Relaxed structures: TiRhPtCu

Hydrostatic pressure was applied to TiRhPtCu. The atoms and the lattice relaxed at each pressure.

TiRhPtCu (Pmmm), relaxed in PBEsol (our DFT code):
{"group": "Pmmm", "cell": {"a": 3.528, "b": 3.845, "c": 4.004}, "sites": [["Cu", "1g", 0, 0.5, 0.5], ["Pt", "1d", 0.5, 0, 0.5], ["Rh", "1f", 0.5, 0.5, 0], ["Ti", "1a", 0, 0, 0]]}

TiRhPtCu (Pmmm), relaxed in SG4 (VASP):
{"group": "Pmmm", "cell": {"a": 3.528, "b": 3.849, "c": 4.003}, "sites": [["Cu", "1g", 0, 0.5, 0.5], ["Pt", "1d", 0.5, 0, 0.5], ["Rh", "1f", 0.5, 0.5, 0], ["Ti", "1a", 0, 0, 0]]}

TiRhPtCu (Pmmm), relaxed in LDA (VASP):
{"group": "Pmmm", "cell": {"a": 3.5, "b": 3.818, "c": 3.981}, "sites": [["Cu", "1g", 0, 0.5, 0.5], ["Pt", "1d", 0.5, 0, 0.5], ["Rh", "1f", 0.5, 0.5, 0], ["Ti", "1a", 0, 0, 0]]}

TiRhPtCu (Pmmm), relaxed in r2SCAN+D3(BJ)-ATM (our DFT code):
{"group": "Pmmm", "cell": {"a": 3.519, "b": 3.867, "c": 4.029}, "sites": [["Cu", "1g", 0, 0.5, 0.5], ["Pt", "1d", 0.5, 0, 0.5], ["Rh", "1f", 0.5, 0.5, 0], ["Ti", "1a", 0, 0, 0]]}

TiRhPtCu (Pmmm), relaxed in HSE06 (our DFT code):
{"group": "Pmmm", "cell": {"a": 3.484, "b": 3.883, "c": 4.062}, "sites": [["Cu", "1g", 0, 0.5, 0.5], ["Pt", "1d", 0.5, 0, 0.5], ["Rh", "1f", 0.5, 0.5, 0], ["Ti", "1a", 0, 0, 0]]}

TiRhPtCu (Pmmm), relaxed in HISS (our DFT code):
{"group": "Pmmm", "cell": {"a": 3.451, "b": 3.884, "c": 4.065}, "sites": [["Cu", "1g", 0, 0.5, 0.5], ["Pt", "1d", 0.5, 0, 0.5], ["Rh", "1f", 0.5, 0.5, 0], ["Ti", "1a", 0, 0, 0]]}

TiRhPtCu (Pmmm), at 1.5 GPa, relaxed in r2SCAN (our DFT code):
{"group": "Pmmm", "cell": {"a": 3.519, "b": 3.867, "c": 4.029}, "sites": [["Cu", "1g", 0, 0.5, 0.5], ["Pt", "1d", 0.5, 0, 0.5], ["Rh", "1f", 0.5, 0.5, 0], ["Ti", "1a", 0, 0, 0]]}

TiRhPtCu (Pmmm), at 1.5 GPa, relaxed in PBEsol (our DFT code):
{"group": "Pmmm", "cell": {"a": 3.52, "b": 3.837, "c": 3.995}, "sites": [["Cu", "1g", 0, 0.5, 0.5], ["Pt", "1d", 0.5, 0, 0.5], ["Rh", "1f", 0.5, 0.5, 0], ["Ti", "1a", 0, 0, 0]]}

TiRhPtCu (Pmmm), at 1.5 GPa, relaxed in SG4 (VASP):
{"group": "Pmmm", "cell": {"a": 3.52, "b": 3.841, "c": 3.995}, "sites": [["Cu", "1g", 0, 0.5, 0.5], ["Pt", "1d", 0.5, 0, 0.5], ["Rh", "1f", 0.5, 0.5, 0], ["Ti", "1a", 0, 0, 0]]}

TiRhPtCu (Pmmm), at 1.5 GPa, relaxed in r2SCAN+D3(BJ)-ATM (our DFT code):
{"group": "Pmmm", "cell": {"a": 3.511, "b": 3.859, "c": 4.02}, "sites": [["Cu", "1g", 0, 0.5, 0.5], ["Pt", "1d", 0.5, 0, 0.5], ["Rh", "1f", 0.5, 0.5, 0], ["Ti", "1a", 0, 0, 0]]}

TiRhPtCu (Pmmm), at 1.5 GPa, relaxed in HSE06 (our DFT code):
{"group": "Pmmm", "cell": {"a": 3.477, "b": 3.874, "c": 4.053}, "sites": [["Cu", "1g", 0, 0.5, 0.5], ["Pt", "1d", 0.5, 0, 0.5], ["Rh", "1f", 0.5, 0.5, 0], ["Ti", "1a", 0, 0, 0]]}

TiRhPtCu (Pmmm), at 1.5 GPa, relaxed in HISS (our DFT code):
{"group": "Pmmm", "cell": {"a": 3.444, "b": 3.876, "c": 4.056}, "sites": [["Cu", "1g", 0, 0.5, 0.5], ["Pt", "1d", 0.5, 0, 0.5], ["Rh", "1f", 0.5, 0.5, 0], ["Ti", "1a", 0, 0, 0]]}

TiRhPtCu (Pmmm), at 3 GPa, relaxed in r2SCAN (our DFT code):
{"group": "Pmmm", "cell": {"a": 3.512, "b": 3.859, "c": 4.02}, "sites": [["Cu", "1g", 0, 0.5, 0.5], ["Pt", "1d", 0.5, 0, 0.5], ["Rh", "1f", 0.5, 0.5, 0], ["Ti", "1a", 0, 0, 0]]}

TiRhPtCu (Pmmm), at 3 GPa, relaxed in PBEsol (our DFT code):
{"group": "Pmmm", "cell": {"a": 3.513, "b": 3.829, "c": 3.987}, "sites": [["Cu", "1g", 0, 0.5, 0.5], ["Pt", "1d", 0.5, 0, 0.5], ["Rh", "1f", 0.5, 0.5, 0], ["Ti", "1a", 0, 0, 0]]}

TiRhPtCu (Pmmm), at 3 GPa, relaxed in SG4 (VASP):
{"group": "Pmmm", "cell": {"a": 3.513, "b": 3.833, "c": 3.987}, "sites": [["Cu", "1g", 0, 0.5, 0.5], ["Pt", "1d", 0.5, 0, 0.5], ["Rh", "1f", 0.5, 0.5, 0], ["Ti", "1a", 0, 0, 0]]}

TiRhPtCu (Pmmm), at 3 GPa, relaxed in r2SCAN+D3(BJ)-ATM (our DFT code):
{"group": "Pmmm", "cell": {"a": 3.504, "b": 3.851, "c": 4.012}, "sites": [["Cu", "1g", 0, 0.5, 0.5], ["Pt", "1d", 0.5, 0, 0.5], ["Rh", "1f", 0.5, 0.5, 0], ["Ti", "1a", 0, 0, 0]]}

TiRhPtCu (Pmmm), at 3 GPa, relaxed in HSE06 (our DFT code):
{"group": "Pmmm", "cell": {"a": 3.47, "b": 3.866, "c": 4.044}, "sites": [["Cu", "1g", 0, 0.5, 0.5], ["Pt", "1d", 0.5, 0, 0.5], ["Rh", "1f", 0.5, 0.5, 0], ["Ti", "1a", 0, 0, 0]]}

TiRhPtCu (Pmmm), at 3 GPa, relaxed in HISS (our DFT code):
{"group": "Pmmm", "cell": {"a": 3.438, "b": 3.867, "c": 4.047}, "sites": [["Cu", "1g", 0, 0.5, 0.5], ["Pt", "1d", 0.5, 0, 0.5], ["Rh", "1f", 0.5, 0.5, 0], ["Ti", "1a", 0, 0, 0]]}

TiRhPtCu (Pmmm), at 4.5 GPa, relaxed in r2SCAN (our DFT code):
{"group": "Pmmm", "cell": {"a": 3.504, "b": 3.851, "c": 4.012}, "sites": [["Cu", "1g", 0, 0.5, 0.5], ["Pt", "1d", 0.5, 0, 0.5], ["Rh", "1f", 0.5, 0.5, 0], ["Ti", "1a", 0, 0, 0]]}

TiRhPtCu (Pmmm), at 4.5 GPa, relaxed in PBEsol (our DFT code):
{"group": "Pmmm", "cell": {"a": 3.506, "b": 3.822, "c": 3.979}, "sites": [["Cu", "1g", 0, 0.5, 0.5], ["Pt", "1d", 0.5, 0, 0.5], ["Rh", "1f", 0.5, 0.5, 0], ["Ti", "1a", 0, 0, 0]]}

TiRhPtCu (Pmmm), at 4.5 GPa, relaxed in SG4 (VASP):
{"group": "Pmmm", "cell": {"a": 3.506, "b": 3.825, "c": 3.979}, "sites": [["Cu", "1g", 0, 0.5, 0.5], ["Pt", "1d", 0.5, 0, 0.5], ["Rh", "1f", 0.5, 0.5, 0], ["Ti", "1a", 0, 0, 0]]}

TiRhPtCu (Pmmm), at 4.5 GPa, relaxed in r2SCAN+D3(BJ)-ATM (our DFT code):
{"group": "Pmmm", "cell": {"a": 3.497, "b": 3.843, "c": 4.004}, "sites": [["Cu", "1g", 0, 0.5, 0.5], ["Pt", "1d", 0.5, 0, 0.5], ["Rh", "1f", 0.5, 0.5, 0], ["Ti", "1a", 0, 0, 0]]}

TiRhPtCu (Pmmm), at 4.5 GPa, relaxed in HSE06 (our DFT code):
{"group": "Pmmm", "cell": {"a": 3.464, "b": 3.857, "c": 4.036}, "sites": [["Cu", "1g", 0, 0.5, 0.5], ["Pt", "1d", 0.5, 0, 0.5], ["Rh", "1f", 0.5, 0.5, 0], ["Ti", "1a", 0, 0, 0]]}

TiRhPtCu (Pmmm), at 4.5 GPa, relaxed in HISS (our DFT code):
{"group": "Pmmm", "cell": {"a": 3.432, "b": 3.859, "c": 4.038}, "sites": [["Cu", "1g", 0, 0.5, 0.5], ["Pt", "1d", 0.5, 0, 0.5], ["Rh", "1f", 0.5, 0.5, 0], ["Ti", "1a", 0, 0, 0]]}

TiRhPtCu (Pmmm), at 6 GPa, relaxed in r2SCAN (our DFT code):
{"group": "Pmmm", "cell": {"a": 3.498, "b": 3.843, "c": 4.004}, "sites": [["Cu", "1g", 0, 0.5, 0.5], ["Pt", "1d", 0.5, 0, 0.5], ["Rh", "1f", 0.5, 0.5, 0], ["Ti", "1a", 0, 0, 0]]}

TiRhPtCu (Pmmm), at 6 GPa, relaxed in PBEsol (our DFT code):
{"group": "Pmmm", "cell": {"a": 3.499, "b": 3.814, "c": 3.971}, "sites": [["Cu", "1g", 0, 0.5, 0.5], ["Pt", "1d", 0.5, 0, 0.5], ["Rh", "1f", 0.5, 0.5, 0], ["Ti", "1a", 0, 0, 0]]}

TiRhPtCu (Pmmm), at 6 GPa, relaxed in SG4 (VASP):
{"group": "Pmmm", "cell": {"a": 3.499, "b": 3.818, "c": 3.971}, "sites": [["Cu", "1g", 0, 0.5, 0.5], ["Pt", "1d", 0.5, 0, 0.5], ["Rh", "1f", 0.5, 0.5, 0], ["Ti", "1a", 0, 0, 0]]}

TiRhPtCu (Pmmm), at 6 GPa, relaxed in LDA (VASP):
{"group": "Pmmm", "cell": {"a": 3.473, "b": 3.789, "c": 3.951}, "sites": [["Cu", "1g", 0, 0.5, 0.5], ["Pt", "1d", 0.5, 0, 0.5], ["Rh", "1f", 0.5, 0.5, 0], ["Ti", "1a", 0, 0, 0]]}

TiRhPtCu (Pmmm), at 6 GPa, relaxed in r2SCAN+D3(BJ)-ATM (our DFT code):
{"group": "Pmmm", "cell": {"a": 3.491, "b": 3.835, "c": 3.996}, "sites": [["Cu", "1g", 0, 0.5, 0.5], ["Pt", "1d", 0.5, 0, 0.5], ["Rh", "1f", 0.5, 0.5, 0], ["Ti", "1a", 0, 0, 0]]}

TiRhPtCu (Pmmm), at 6 GPa, relaxed in HSE06 (our DFT code):
{"group": "Pmmm", "cell": {"a": 3.457, "b": 3.849, "c": 4.027}, "sites": [["Cu", "1g", 0, 0.5, 0.5], ["Pt", "1d", 0.5, 0, 0.5], ["Rh", "1f", 0.5, 0.5, 0], ["Ti", "1a", 0, 0, 0]]}

TiRhPtCu (Pmmm), at 6 GPa, relaxed in HISS (our DFT code):
{"group": "Pmmm", "cell": {"a": 3.426, "b": 3.851, "c": 4.03}, "sites": [["Cu", "1g", 0, 0.5, 0.5], ["Pt", "1d", 0.5, 0, 0.5], ["Rh", "1f", 0.5, 0.5, 0], ["Ti", "1a", 0, 0, 0]]}
